Relaxed structures: Sc2AlN3

Biaxial strain was applied to Sc2AlN3 in the (100) plane. Positive strain is tensile. Indices refer to the conventional cell of the ordered crystal (C2/c). On the cubic axes of the simpler crystal in which Al and Sc aren't told apart, (100) is of the type {111}. The atoms and the rest of the lattice relaxed, so that the only stress is the imposed one.

Sc2AlN3 (C2/c), +0.5% biaxial strain in the (100) plane, relaxed in PBEsol (GPAW):
{"group": "C2/c", "cell": {"a": 5.296, "b": 9.315, "c": 5.339, "beta": 108.97}, "sites": [["Al", "4e", 0, 0.4211, 0.25], ["N", "4d", 0.25, 0.25, 0.5], ["N", "8f", 0.2358, 0.4211, 0.0022], ["Sc", "4e", 0, 0.0845, 0.25], ["Sc", "4e", 0, 0.2492, 0.75]]}

Sc2AlN3 (C2/c), +1% biaxial strain in the (100) plane, relaxed in PBEsol (GPAW):
{"group": "C2/c", "cell": {"a": 5.288, "b": 9.361, "c": 5.366, "beta": 109.08}, "sites": [["Al", "4e", 0, 0.4212, 0.25], ["N", "4d", 0.25, 0.25, 0.5], ["N", "8f", 0.2359, 0.4211, 0.0023], ["Sc", "4e", 0, 0.0845, 0.25], ["Sc", "4e", 0, 0.2488, 0.75]]}

Sc2AlN3 (C2/c), +1.5% biaxial strain in the (100) plane, relaxed in PBEsol (GPAW):
{"group": "C2/c", "cell": {"a": 5.28, "b": 9.408, "c": 5.392, "beta": 109.2}, "sites": [["Al", "4e", 0, 0.4214, 0.25], ["N", "4d", 0.25, 0.25, 0.5], ["N", "8f", 0.2361, 0.421, 0.0024], ["Sc", "4e", 0, 0.0844, 0.25], ["Sc", "4e", 0, 0.2485, 0.75]]}

Sc2AlN3 (C2/c), +1.5% biaxial strain in the (100) plane, other dimensions held, relaxed in PBEsol (GPAW):
{"group": "C2/c", "cell": {"a": 5.312, "b": 9.408, "c": 5.392, "beta": 109.12}, "sites": [["Al", "4e", 0, 0.4217, 0.25], ["N", "4d", 0.25, 0.25, 0.5], ["N", "8f", 0.2361, 0.421, 0.0022], ["Sc", "4e", 0, 0.0846, 0.25], ["Sc", "4e", 0, 0.2489, 0.75]]}
